Relaxed structures: SnHgS2

Films of SnHgS2 with (11-20) faces were cut to different thicknesses. Each has the bulk's composition, and bare surfaces. Indices refer to the conventional cell of the ordered crystal (R-3m). The in-plane lattice was held at the bulk's, and all atoms relaxed.

SnHgS2 (R-3m), relaxed in r2SCAN (VASP):
{"group": "R-3m", "cell": {"a": 3.659, "c": 27.389}, "sites": [["Hg", "3a", 0, 0, 0], ["S", "6c", 0, 0, 0.2205], ["Sn", "3b", 0, 0, 0.5]]}

SnHgS2 (R-3m), relaxed in PBEsol (VASP):
{"group": "R-3m", "cell": {"a": 3.629, "c": 26.051}, "sites": [["Hg", "3a", 0, 0, 0], ["S", "6c", 0, 0, 0.224], ["Sn", "3b", 0, 0, 0.5]]}

SnHgS2 (R-3m), relaxed in HSE06 (VASP):
{"group": "R-3m", "cell": {"a": 3.653, "c": 29.414}, "sites": [["Hg", "3a", 0, 0, 0], ["S", "6c", 0, 0, 0.2161], ["Sn", "3b", 0, 0, 0.5]]}

The (11-20) surface of SnHgS2 (R-3m), 3.6 Å film, relaxed in r2SCAN (VASP):
8
Lattice="9.3706 0.0868 0 -1.4856 6.1605 0 0 0 14.8142" pbc="T T F"
S 3.07 1.286 6.117
S 4.815 4.961 6.117
Hg -0.743 3.08 6.814
Sn 4.685 0.043 7.404
Sn 3.943 3.124 7.41
Hg 0 0 8
S 5.558 1.881 8.698
S 2.327 4.366 8.698

The (11-20) surface of SnHgS2 (R-3m), 3.6 Å film, relaxed in PBEsol (VASP):
8
Lattice="8.9319 -0.0014 0 -1.4736 6.1107 0 0 0 14.8142" pbc="T T F"
S 2.857 1.234 6.099
S 4.601 4.875 6.099
Hg -0.737 3.055 6.967
Sn 4.466 -0.001 7.399
Sn 3.729 3.055 7.415
Hg 0 0 7.847
S 5.338 1.82 8.716
S 2.12 4.29 8.716

The (11-20) surface of SnHgS2 (R-3m), 3.6 Å film, relaxed in HSE06 (VASP):
8
Lattice="10.0269 0.2487 0 -1.4831 6.15 0 0 0 14.8142" pbc="T T F"
S 3.401 1.366 6.13
S 5.143 5.033 6.13
Hg -0.742 3.075 6.634
Sn 5.013 0.124 7.402
Sn 4.272 3.199 7.412
Hg 0 0 8.181
S 5.885 1.958 8.684
S 2.659 4.441 8.684

The (11-20) surface of SnHgS2 (R-3m), 5.4 Å film, relaxed in r2SCAN (VASP):
12
Lattice="9.3706 0.0868 0 -1.4856 6.1605 0 0 0 16.6284" pbc="T T F"
S 3.015 1.636 6.309
S 4.87 4.611 6.309
Sn 4.685 0.043 6.71
Hg -0.743 3.08 6.679
Hg 0 0 8.314
S 5.963 1.554 8.314
Sn 3.943 3.124 8.314
S 1.922 4.693 8.314
Sn 4.685 0.043 9.919
Hg -0.743 3.08 9.95
S 3.015 1.636 10.319
S 4.87 4.611 10.319

The (11-20) surface of SnHgS2 (R-3m), 5.4 Å film, relaxed in PBEsol (VASP):
12
Lattice="8.9319 -0.0014 0 -1.4736 6.1107 0 0 0 16.6284" pbc="T T F"
S 2.79 1.59 6.313
S 4.668 4.519 6.313
Sn 4.466 -0.001 6.716
Hg -0.737 3.055 6.732
Hg 0 0 8.314
S 5.761 1.501 8.314
Sn 3.729 3.055 8.314
S 1.697 4.609 8.314
Sn 4.466 -0.001 9.912
Hg -0.737 3.055 9.896
S 2.79 1.59 10.315
S 4.668 4.519 10.315

The (11-20) surface of SnHgS2 (R-3m), 5.4 Å film, relaxed in HSE06 (VASP):
12
Lattice="10.0269 0.2487 0 -1.4831 6.15 0 0 0 16.6284" pbc="T T F"
S 3.368 1.721 6.314
S 5.176 4.678 6.314
Hg -0.742 3.075 6.573
Sn 5.013 0.124 6.725
Hg 0 0 8.314
S 6.286 1.634 8.314
Sn 4.272 3.199 8.314
S 2.257 4.765 8.314
Sn 5.013 0.124 9.903
Hg -0.742 3.075 10.056
S 3.368 1.721 10.314
S 5.176 4.678 10.314

The (11-20) surface of SnHgS2 (R-3m), 7.3 Å film, relaxed in r2SCAN (VASP):
16
Lattice="9.3706 0.0868 0 -1.4856 6.1605 0 0 0 18.4425" pbc="T T F"
S 3.036 1.281 5.652
S 4.849 4.966 5.652
Hg -0.743 3.08 6.617
Sn 4.685 0.043 6.891
Sn 3.943 3.124 6.908
S 5.684 1.906 8.07
S 2.201 4.341 8.07
Hg 0 0 8.317
Hg -0.743 3.08 10.126
S 2.944 1.261 10.373
S 4.941 4.987 10.373
Sn 4.685 0.043 11.535
Sn 3.943 3.124 11.551
Hg 0 0 11.825
S 5.592 1.886 12.79
S 2.294 4.362 12.79

The (11-20) surface of SnHgS2 (R-3m), 7.3 Å film, relaxed in PBEsol (VASP):
16
Lattice="8.9319 -0.0014 0 -1.4736 6.1107 0 0 0 18.4425" pbc="T T F"
S 2.815 1.235 5.849
S 4.643 4.874 5.849
Hg -0.737 3.055 6.735
Sn 4.466 -0.001 7.085
Sn 3.729 3.055 7.134
Hg 0 0 8.247
S 5.52 1.849 8.251
S 1.938 4.26 8.251
S 2.675 1.204 10.192
Hg -0.737 3.055 10.195
S 4.784 4.905 10.192
Sn 4.466 -0.001 11.308
Sn 3.729 3.055 11.358
Hg 0 0 11.707
S 5.38 1.818 12.593
S 2.078 4.291 12.593
